Relaxed structures: GeBi2Sb2Te7

One point defect at a time was put into GeBi2Sb2Te7: Sb vacancy (site 1 of 2); Sb vacancy (site 2 of 2); Ge-on-Bi antisite (site 1 of 2). The perfect cell has 36 atoms. Its lattice was held, and the atoms relaxed.

A neutral Sb vacancy (site 1 of 2) in GeBi2Sb2Te7 (P3m1), 36-atom cell, relaxed in rVV10:
{"group": "P31m", "cell": {"a": 7.652, "c": 24.09}, "sites": [["Bi", "1a", 0, 0, 0.6608], ["Bi", "2b", "1/3", "2/3", 0.6605], ["Bi", "3c", 0, 0.3416, 0.0802], ["Ge", "3c", 0, 0.6637, 0.499], ["Sb", "2b", "1/3", "2/3", 0.9098], ["Sb", "3c", 0, 0.3315, 0.3415], ["Te", "1a", 0, 0, 0.156], ["Te", "1a", 0, 0, 0.4281], ["Te", "2b", "1/3", "2/3", 0.158], ["Te", "2b", "1/3", "2/3", 0.4286], ["Te", "3c", 0, 0.3318, 0.847], ["Te", "3c", 0, 0.3335, 0.5706], ["Te", "3c", 0, 0.6668, 0.7351], ["Te", "3c", 0, 0.6679, 0.2709], ["Te", "3c", 0, 0.6715, 0.9978]]}

A neutral Sb vacancy (site 2 of 2) in GeBi2Sb2Te7 (P3m1), 36-atom cell, relaxed in rVV10:
{"group": "P31m", "cell": {"a": 7.652, "c": 24.09}, "sites": [["Bi", "1a", 0, 0, 0.0885], ["Bi", "2b", "1/3", "2/3", 0.0879], ["Bi", "3c", 0, 0.671, 0.6554], ["Ge", "3c", 0, 0.346, 0.4913], ["Sb", "2b", "1/3", "2/3", 0.3344], ["Sb", "3c", 0, 0.6666, 0.9155], ["Te", "1a", 0, 0, 0.5718], ["Te", "1a", 0, 0, 0.8444], ["Te", "2b", "1/3", "2/3", 0.5702], ["Te", "2b", "1/3", "2/3", 0.8448], ["Te", "3c", 0, 0.3281, 0.2743], ["Te", "3c", 0, 0.3329, 0.7313], ["Te", "3c", 0, 0.3343, 0.0003], ["Te", "3c", 0, 0.6676, 0.1627], ["Te", "3c", 0, 0.6686, 0.4286]]}

A neutral Ge-on-Bi antisite (site 1 of 2) in GeBi2Sb2Te7 (P3m1), 36-atom cell, relaxed in rVV10:
{"group": "P31m", "cell": {"a": 7.652, "c": 24.09}, "sites": [["Bi", "2b", "1/3", "2/3", 0.0857], ["Bi", "3c", 0, 0.6664, 0.6575], ["Ge", "1a", 0, 0, 0.0894], ["Ge", "3c", 0, 0.333, 0.4969], ["Sb", "1a", 0, 0, 0.3403], ["Sb", "2b", "1/3", "2/3", 0.3411], ["Sb", "3c", 0, 0.6633, 0.918], ["Te", "1a", 0, 0, 0.5684], ["Te", "1a", 0, 0, 0.8467], ["Te", "2b", "1/3", "2/3", 0.5685], ["Te", "2b", "1/3", "2/3", 0.8463], ["Te", "3c", 0, 0.3294, 0.9998], ["Te", "3c", 0, 0.3328, 0.7315], ["Te", "3c", 0, 0.3357, 0.2705], ["Te", "3c", 0, 0.6676, 0.4266], ["Te", "3c", 0, 0.6838, 0.1565]]}
